Tetragonal Zr4FeRuNi2Bi4 from first principles

This crystal was modelled from Zr2FeNiBi2 (I-42d) by replacing 50% of the Fe by Ru in an ordered pattern.

How was it computed?
Structure relaxed by HSE06 in our DFT code. Also run on that structure: the hybrid DD-PBE0+SOC (our DFT code). Relaxed separately: r2SCAN (our DFT code).

Computing times, on virtual CPUs of a shared AMD EPYC server
Method | k-points | One run
HSE06 (our DFT code) | 6×6×6 | 65 s on 12 CPUs
HSE06 (VASP) | 3×3×3 | not given
r2SCAN (our DFT code) | 6×6×6 | 2 min on 1 CPU
r2SCAN+rVV10 (our DFT code) | 6×6×6 | 82 s on 1 CPU
mBEEF (VASP) | 6×6×6 | not given
DD-PBE0+SOC (our DFT code) | 3×3×3 | 2.2 min on 6 CPUs
One run is the wall time to compute the 12-atom cell from scratch, at fixed geometry with those k-points, plus any analysis of its bands, orbitals and charges, which differs between methods. One run of DD-PBE0+SOC (our DFT code) leaves out the run for its permittivity. Semilocal runs correct the energies, forces and stresses of HSE06 (VASP) for a coarse k-mesh, and a single run's time leaves them out.

The properties listed below are for a state with no moment on Fe or Ni. DD-PBE0 is a dielectric-dependent global hybrid on PBE, whose share of exact exchange is 1/ε∞. By the cell's electronic permittivity in r2SCAN, 1/ε∞ is 5.0%.

Where are the atoms?
data_Zr4FeRuNi2Bi4
_symmetry_space_group_name_H-M 'I-4'
_symmetry_Int_Tables_number 82
_cell_length_a 6.238
_cell_length_b 6.238
_cell_length_c 12.469
_cell_angle_alpha 90
_cell_angle_beta 90
_cell_angle_gamma 90
loop_
_atom_site_label
_atom_site_fract_x
_atom_site_fract_y
_atom_site_fract_z
Ru1 0 0.5 0.25
Fe1 0 0 0
Ni1 0.5 0 0.25
Ni2 0 0 0.5
Zr1 0.2537 0.2586 0.378
Bi1 0.2555 0.2457 0.1238

What is known of its stability?
At 0 K, PBEsol in our DFT code finds no imaginary vibration at the zone centre. Its HSE06 energy of mixing from Zr2FeNiBi2 and Zr2RuNiBi2 in the I-42d structure is +4 meV/atom.

What does the calculation predict?
Property | HSE06 | r2SCAN | DD-PBE0+SOC
Band gap (eV) | 0.75 | 0.56 | 0.66
Formation energy (eV/atom) | −0.455 | −0.440 | n/a
Volume per atom (Å³) | 20.22 | 20.55 | n/a
Harmonic-mean electron mass (m_e) | n/a | 0.768 | n/a
Harmonic-mean hole mass (m_e) | n/a | 1.26 | n/a

In HSE06 the gap is indirect. PBEsol in our DFT code disagrees on the harmonic-mean hole mass, giving 1.74 m_e.